Computed properties of LaYInZn (F-43m)

LaYInZn was derived from LaYAgZn (F-43m) by replacing Ag by In.

How was it computed?
We optimised the atoms and lattice with plane-wave r2SCAN in our DFT code, keeping the symmetry. For comparison we relaxed it with the hybrid HSE06 (our DFT code), PBEsol (VASP) and PBEsol+SOC (our DFT code).

Computing times, on virtual CPUs of a shared AMD EPYC server
Method | k-points | One run
r2SCAN (our DFT code) | 8×8×8 | 25 s on 1 CPU
PBEsol (VASP) | 8×8×8 | not given
PBEsol+SOC (our DFT code) | 8×8×8 | 25 s on 1 CPU
mBEEF (VASP) | 8×8×8 | not given
MS2 (GPAW) | 8×8×8 | not given
HSE06 (our DFT code) | 7×7×7 | 37 s on 4 CPUs
One run is the wall time to compute the 4-atom cell from scratch, at fixed geometry with those k-points, plus any analysis of its bands, orbitals and charges, which differs between methods.

The Fermi velocity is from interpolated bands, which at times puts it 10 to 20% too low. HSE06 tends to make a metal's bands too wide and its moments too large, so a GGA is often nearer to measurement. The density of states is a broadened average over interpolated bands, and can be 20% or more from the value at the Fermi level itself.

Where are the atoms?
The crystal is cubic (F-43m). Its primitive cell in POSCAR format:
LaYInZn
1.0
0 3.7801 3.7801
3.7801 0 3.7801
3.7801 3.7801 0
Zn Y In La
1 1 1 1
Direct
0.25 0.25 0.25
0.5 0.5 0.5
0.75 0.75 0.75
0 0 0

What does the calculation predict?
Property | r2SCAN | HSE06 | PBEsol | PBEsol+SOC
Formation energy (eV/atom) | −0.485 | −0.497 | −0.411 | −0.411
Volume per atom (Å³) | 27.01 | 27.20 | 25.88 | 25.87
Bulk modulus (GPa) | n/a | 55 | n/a | 59
Density of states at E_F (states/eV per atom) | 0.77 | 0.58 | 0.91 | 0.92
Shear modulus (GPa) | n/a | 33 | n/a | 28
Debye temperature from elasticity (K) | n/a | 252 | n/a | 232
Highest phonon at Γ (cm⁻¹) | 133 | 135 | 136 | 136
Mean Fermi velocity (10⁵ m/s) | 3.2 | 4.0 | 2.5 | 2.5

It has no band gap in r2SCAN, and the states at the Fermi level are mainly Y d and La d. It has none in HSE06 either.

What is known of its stability?
At 0 K, r2SCAN finds no imaginary vibration at the zone centre.